Relaxed structures: PtS

In PtS, one Pt atom in 16 (site 3 of 3) was replaced by Mg, Mo or W. All runs used one cell of 32 atoms, in which the atoms and the lattice relaxed.

Mg substituting for Pt (site 3 of 3) in PtS (P42/m), 1 in 16, relaxed in r2SCAN:
32
Lattice="-6.5116 6.4281 0 -6.4966 -6.4131 0 6.5041 -0.0075 6.6684" pbc="T T T"
Pt -6.517 -3.211 0
Pt -3.051 -1.66 0
Pt -9.558 -1.599 0
Pt -3.449 1.634 0
Mg -9.843 2.003 0
Pt -6.521 3.183 0
S -7.762 -1.963 1.506
S -1.255 -2.01 1.52
S -5.249 1.971 1.509
S -5.299 -4.433 1.563
Pt -6.481 -0.011 1.705
Pt -0.024 -0.009 1.665
S -4.508 -1.262 1.826
S -2.015 1.224 1.801
S -4.507 5.204 1.81
S -8.441 1.222 1.894
Pt -3.253 -0.012 3.313
Pt -1.657 3.007 3.299
Pt -4.885 3.405 3.303
Pt -1.649 -3.414 3.369
Pt -4.878 -3.016 3.366
Pt 3.251 -0.02 3.355
S 1.997 -1.27 4.843
S -1.937 1.214 4.774
S -2.007 -5.196 4.867
S -4.499 -1.216 4.858
Pt -6.528 -0.001 5.003
Pt 0.023 -0.019 4.963
S -5.307 1.987 5.106
S -1.263 4.41 5.149
S -1.258 -1.97 5.163
S 1.255 1.963 5.16

Mg substituting for Pt (site 3 of 3) in PtS (P42/m), 1 in 16, relaxed in PBEsol:
32
Lattice="-6.4531 6.3835 0 -6.4405 -6.3709 0 6.4468 -0.0063 6.6223" pbc="T T T"
Pt -6.457 -3.196 0
Pt -9.486 -1.602 0
Pt -3.036 -1.627 0
Pt -3.406 1.626 0
Mg -9.732 2.011 0
Pt -6.471 3.158 0
S -1.253 -1.987 1.509
S -7.699 -1.947 1.493
S -5.198 1.949 1.496
S -5.244 -4.414 1.55
Pt -6.423 -0.015 1.699
Pt -0.022 -0.012 1.658
S -4.475 -1.261 1.815
S -1.99 1.224 1.794
S -4.472 5.157 1.801
S -8.361 1.217 1.886
Pt -1.639 -3.377 3.345
Pt -4.834 -3.009 3.341
Pt -3.227 -0.014 3.291
Pt 3.22 -0.02 3.331
Pt -1.645 3.001 3.278
Pt -4.84 3.368 3.281
S -1.914 1.211 4.736
S -1.984 -5.154 4.828
S 1.972 -1.267 4.807
S -4.466 -1.221 4.822
Pt 0.023 -0.021 4.924
Pt -6.469 -0.005 4.965
S -1.252 -1.954 5.129
S 1.248 1.943 5.126
S -5.251 1.963 5.072
S -1.259 4.39 5.114

Mo substituting for Pt (site 3 of 3) in PtS (P42/m), 1 in 16, spin-polarized, relaxed in r2SCAN:
32
Lattice="-6.5007 6.4098 0 -6.505 -6.4142 0 6.5029 0.0022 6.6811" pbc="T T T"
Pt -6.518 -3.2 0
Pt -3.065 -1.706 0
Pt -9.557 -1.563 0
Pt -3.449 1.632 0
Mo -9.884 1.729 0
Pt -6.518 3.175 0
S -7.763 -1.954 1.506
S -1.262 -2.002 1.521
S -5.24 1.97 1.511
S -5.306 -4.431 1.564
Pt -6.475 -0.011 1.702
Pt -0.024 -0.007 1.665
S -4.502 -1.266 1.825
S -2.012 1.231 1.796
S -4.499 5.196 1.824
S -8.437 1.222 1.913
Pt -3.248 -0.009 3.31
Pt -1.654 3.016 3.301
Pt -4.864 3.398 3.313
Pt -1.656 -3.396 3.38
Pt -4.866 -3.014 3.368
Pt 3.255 -0.006 3.371
S -1.935 1.224 4.768
S -2.014 -5.181 4.885
S 2.001 -1.264 4.856
S -4.501 -1.216 4.857
Pt -6.527 -0.009 5.016
Pt 0.028 -0.009 4.979
S -5.303 1.981 5.117
S -1.261 -1.952 5.175
S 1.263 1.972 5.171
S -1.26 4.41 5.16

Mo substituting for Pt (site 3 of 3) in PtS (P42/m), 1 in 16, spin-polarized, relaxed in PBEsol:
32
Lattice="-6.4251 6.3577 0 -6.4335 -6.3663 0 6.4293 0.0043 6.639" pbc="T T T"
Pt -6.426 -3.184 0
Pt -3.052 -1.693 0
Pt -9.461 -1.56 0
Pt -3.4 1.62 0
Mo -9.726 1.783 0
Pt -6.462 3.142 0
S -5.211 -4.414 1.541
S -1.26 -1.975 1.513
S -7.68 -1.943 1.491
S -5.18 1.944 1.499
Pt -0.018 -0.008 1.647
Pt -6.409 -0.015 1.69
S -4.462 -1.267 1.82
S -1.982 1.23 1.789
S -4.453 5.141 1.813
S -8.354 1.22 1.892
Pt -4.807 -3.012 3.345
Pt -3.215 -0.012 3.292
Pt 3.214 -0.007 3.348
Pt -1.642 3.006 3.281
Pt -4.803 3.35 3.294
Pt -1.646 -3.356 3.358
S -1.925 1.225 4.747
S -1.987 -5.132 4.85
S 1.968 -1.263 4.82
S -4.457 -1.221 4.826
Pt 0.021 -0.01 4.95
Pt -6.448 -0.012 4.992
S -1.251 -1.938 5.148
S -5.207 1.948 5.098
S 1.25 1.948 5.14
S -1.256 4.387 5.126

W substituting for Pt (site 3 of 3) in PtS (P42/m), 1 in 16, spin-polarized, relaxed in r2SCAN:
32
Lattice="-6.4893 6.3939 0 -6.5071 -6.4115 0 6.4982 0.0088 6.6812" pbc="T T T"
Pt -6.517 -3.2 0
Pt -3.069 -1.733 0
Pt -9.556 -1.553 0
Pt -3.445 1.623 0
W -9.863 1.71 0
Pt -6.506 3.165 0
S -5.289 -4.433 1.55
S -7.764 -1.956 1.505
S -1.261 -1.998 1.522
S -5.233 1.959 1.512
Pt -6.474 -0.016 1.696
Pt -0.021 -0.006 1.661
S -4.5 -1.272 1.826
S -2.009 1.229 1.797
S -4.493 5.183 1.826
S -8.446 1.22 1.899
Pt -3.248 -0.011 3.311
Pt -1.652 3.013 3.303
Pt -4.853 3.384 3.316
Pt -1.661 -3.39 3.379
Pt -4.862 -3.019 3.365
Pt 3.25 -0.002 3.37
S -1.948 1.229 4.782
S -2.018 -5.174 4.884
S 1.998 -1.263 4.855
S -4.502 -1.22 4.855
Pt -6.519 -0.015 5.02
Pt 0.024 -0.008 4.985
S -5.28 1.97 5.132
S -1.265 -1.947 5.176
S 1.265 1.968 5.17
S -1.252 4.404 5.159

W substituting for Pt (site 3 of 3) in PtS (P42/m), 1 in 16, spin-polarized, relaxed in PBEsol:
32
Lattice="-6.4183 6.3318 0 -6.4432 -6.3566 0 6.4308 0.0124 6.6467" pbc="T T T"
Pt -6.435 -3.18 0
Pt -3.059 -1.728 0
Pt -9.47 -1.536 0
Pt -3.398 1.608 0
W -9.719 1.75 0
Pt -6.454 3.125 0
S -5.205 -4.409 1.529
S -1.261 -1.972 1.515
S -7.69 -1.941 1.491
S -5.175 1.93 1.501
Pt -0.018 -0.006 1.641
Pt -6.411 -0.022 1.683
S -4.463 -1.274 1.822
S -1.982 1.225 1.79
S -4.45 5.124 1.818
S -8.366 1.212 1.885
Pt -4.807 -3.015 3.347
Pt -3.217 -0.015 3.295
Pt -1.642 3 3.284
Pt -4.795 3.33 3.3
Pt -1.654 -3.344 3.363
Pt 3.214 -0.002 3.352
S 1.968 -1.261 4.825
S -4.462 -1.221 4.829
S -1.935 1.225 4.762
S -1.994 -5.119 4.856
Pt -6.449 -0.019 5.006
Pt 0.019 -0.01 4.964
S -5.193 1.935 5.117
S 1.256 1.942 5.145
S -1.248 4.372 5.131
S -1.26 -1.929 5.156
